Relaxed structures: RuIr5

One point defect at a time was put into RuIr5: Ru vacancy; Ir vacancy (site 1 of 3). The perfect cell has 36 atoms. Its lattice was held, and the atoms relaxed.

RuIr5 (Cmmm), relaxed in r2SCAN:
{"group": "Cmmm", "cell": {"a": 3.832, "b": 11.502, "c": 3.833}, "sites": [["Ir", "2c", 0, 0.5, 0.5], ["Ir", "4i", 0, 0.3357, 0], ["Ir", "4j", 0, 0.166, 0.5], ["Ru", "2a", 0, 0, 0]]}

RuIr5 (Cmmm), relaxed in PBEsol:
{"group": "Cmmm", "cell": {"a": 3.818, "b": 11.456, "c": 3.819}, "sites": [["Ir", "2c", 0, 0.5, 0.5], ["Ir", "4i", 0, 0.3355, 0], ["Ir", "4j", 0, 0.1659, 0.5], ["Ru", "2a", 0, 0, 0]]}

A neutral Ru vacancy in RuIr5 (Cmmm), 36-atom cell, relaxed in r2SCAN:
{"group": "Cmmm", "cell": {"a": 11.497, "b": 11.502, "c": 7.667}, "sites": [["Ir", "4i", 0, 0.334, 0], ["Ir", "4j", 0, 0.3322, 0.5], ["Ir", "4l", 0, 0.5, 0.2544], ["Ir", "8n", 0, 0.1644, 0.2469], ["Ir", "8o", 0.1649, 0, 0.2469], ["Ir", "8p", 0.167, 0.1649, 0], ["Ir", "8q", 0.1667, 0.1645, 0.5], ["Ir", "16r", 0.1665, 0.3343, 0.2504], ["Ru", "2d", 0, 0, 0.5], ["Ru", "4g", 0.1694, 0.5, 0], ["Ru", "4h", 0.1711, 0.5, 0.5]]}

A neutral Ru vacancy in RuIr5 (Cmmm), 36-atom cell, relaxed in PBEsol:
{"group": "Cmmm", "cell": {"a": 11.455, "b": 11.456, "c": 7.638}, "sites": [["Ir", "4i", 0, 0.3339, 0], ["Ir", "4j", 0, 0.3324, 0.5], ["Ir", "4l", 0, 0.5, 0.2538], ["Ir", "8n", 0, 0.1645, 0.2471], ["Ir", "8o", 0.165, 0, 0.2472], ["Ir", "8p", 0.1669, 0.165, 0], ["Ir", "8q", 0.1667, 0.1647, 0.5], ["Ir", "16r", 0.1666, 0.3343, 0.2504], ["Ru", "2d", 0, 0, 0.5], ["Ru", "4g", 0.1691, 0.5, 0], ["Ru", "4h", 0.1706, 0.5, 0.5]]}

A neutral Ir vacancy (site 1 of 3) in RuIr5 (Cmmm), 36-atom cell, relaxed in r2SCAN:
{"group": "Cmmm", "cell": {"a": 11.497, "b": 11.502, "c": 7.667}, "sites": [["Ir", "2a", 0, 0, 0], ["Ir", "4g", 0.1718, 0.5, 0], ["Ir", "4h", 0.169, 0.5, 0.5], ["Ir", "4i", 0, 0.3309, 0], ["Ir", "4j", 0, 0.3318, 0.5], ["Ir", "8n", 0, 0.1617, 0.2549], ["Ir", "8p", 0.1667, 0.1666, 0], ["Ir", "8q", 0.1659, 0.1658, 0.5], ["Ir", "16r", 0.1664, 0.3356, 0.2494], ["Ru", "4l", 0, 0.5, 0.2453], ["Ru", "8o", 0.1644, 0, 0.2538]]}

A neutral Ir vacancy (site 1 of 3) in RuIr5 (Cmmm), 36-atom cell, relaxed in PBEsol:
{"group": "Cmmm", "cell": {"a": 11.455, "b": 11.456, "c": 7.638}, "sites": [["Ir", "2a", 0, 0, 0], ["Ir", "4g", 0.1711, 0.5, 0], ["Ir", "4h", 0.1688, 0.5, 0.5], ["Ir", "4i", 0, 0.3313, 0], ["Ir", "4j", 0, 0.3321, 0.5], ["Ir", "8n", 0, 0.162, 0.2546], ["Ir", "8p", 0.1666, 0.1664, 0], ["Ir", "8q", 0.1659, 0.1657, 0.5], ["Ir", "16r", 0.1665, 0.3354, 0.2495], ["Ru", "4l", 0, 0.5, 0.246], ["Ru", "8o", 0.1647, 0, 0.2534]]}
